Trigonal Al8P2Bi3Sb3 from first principles

Al8P2Bi3Sb3 was modelled from Ga8P2As3Sb3 (P3m1; itself made from GaAs by substitution) by replacing Ga by Al, then replacing As by Bi.

We optimised the atoms and lattice with plane-wave r2SCAN in VASP, keeping the symmetry. For comparison we relaxed it with PBE (VASP) and the machine-learned potential MACE-MPA-0.

Computing times, on virtual CPUs of a shared server
Method | k-points | One run
r2SCAN (VASP) | 8×8×1 | not given
r2SCAN (GPAW) | 8×8×1 | 38 min on 8 CPUs
PBE (VASP) | 8×8×1 | not given
SCAN (VASP) | 8×8×1 | not given
MACE-MPA-0 | n/a | under 1 s on 1 CPU
One run is the wall time to compute the 16-atom cell from scratch, at fixed geometry with those k-points, plus any analysis of its bands, orbitals and charges, which differs between methods.

The formation energy's elemental references include orthorhombic P.

The crystal is trigonal (P3m1). Its primitive cell in extended XYZ format, in Å:
16
Lattice="0 3.7046 2.1389 0 -3.7046 2.1389 28.2549 0 0" pbc="T T T"
P 2.401 -1.235 2.139
P 27.616 1.235 2.139
Al 6.8 -1.235 2.139
Al 3.023 1.235 2.139
Al 14.041 -1.235 2.139
Al 10.419 1.235 2.139
Al 21.596 -1.235 2.139
Al 17.821 1.235 2.139
Al 0.017 -1.235 2.139
Al 25.233 1.235 2.139
Bi 5.768 1.235 2.139
Bi 16.785 -1.235 2.139
Bi 20.555 1.235 2.139
Sb 9.478 -1.235 2.139
Sb 13.102 1.235 2.139
Sb 24.265 -1.235 2.139

Formation energy (eV/atom): r2SCAN gives −0.192, PBE gives −0.109, MACE-MPA-0 gives −0.112
Volume per atom (Å³): r2SCAN gives 27.99, PBE gives 28.71, MACE-MPA-0 gives 28.61
Bulk modulus (GPa): MACE-MPA-0 gives 56

It has no band gap in r2SCAN.

At 0 K, MACE-MPA-0 finds no imaginary vibration in a supercell of 64 atoms.